Crystal record: CoCuSbP (P3m1)

The starting structure is that of Ni2SbTe (P-6m2), with Te replaced by P and Ni replaced by equal parts of Co and Cu in one ordered arrangement.

Method
We optimised the atoms and lattice with plane-wave PBE in VASP, keeping the symmetry. For comparison we relaxed it with the machine-learned potential SevenNet-0, r2SCAN (our DFT code) and RPBE (our DFT code).

Computing times, on virtual CPUs of a shared Intel Xeon (Granite Rapids) server
Method | k-points | One run
PBE (VASP) | 11×11×7 | not given
RPBE (our DFT code) | 11×11×7 | 24 s on 1 CPU
r2SCAN (our DFT code) | 11×11×7 | 99 s on 1 CPU
SevenNet-0 | n/a | under 1 s on 1 CPU
One run is the wall time to compute the 4-atom cell from scratch, at fixed geometry with those k-points, plus any analysis of its bands, orbitals and charges, which differs between methods.

A machine-learned potential finds that this structure, once disturbed, distorts and gains at least 7 meV per atom. The density of states is a broadened average over interpolated bands, and can be 20% or more from the value at the Fermi level itself. The properties listed below are for a state with no moment on Co. The formation energy's elemental references include orthorhombic P. The Fermi velocity is from interpolated bands, which at times puts it 10 to 20% too low. The k-mesh alone can make changes of about 3% in the density of states, so its trend here is hardly resolved.

Structure
The crystal is trigonal (P3m1). Its primitive cell in fractional coordinates:
a, b, c = 3.691, 3.691, 5.427 Å; α, β, γ = 90°, 90°, 120°
P 0.3333 0.6667 0.0587
Co 0 0 0.2048
Cu 0 0 0.7656
Sb 0.6667 0.3333 0.4708

Properties
Property | Method and value
Formation energy (eV/atom) | PBE gives −0.090, SevenNet-0 gives −0.176, r2SCAN gives −0.036, RPBE gives −0.046
Volume per atom (Å³) | PBE gives 16.00, SevenNet-0 gives 15.73, r2SCAN gives 15.61, RPBE gives 16.47
Density of states at E_F (states/eV per atom) | PBE gives 0.53, r2SCAN gives 0.49, RPBE gives 0.55
Highest phonon at Γ (cm⁻¹) | PBE gives 289, SevenNet-0 gives 304
Mean Fermi velocity (10⁵ m/s) | PBE gives 5.0, r2SCAN gives 5.3, RPBE gives 4.8

It has no band gap in PBE.

Stability
At 0 K, PBE finds no imaginary vibration at the zone centre, though SevenNet-0 finds it unstable against strain.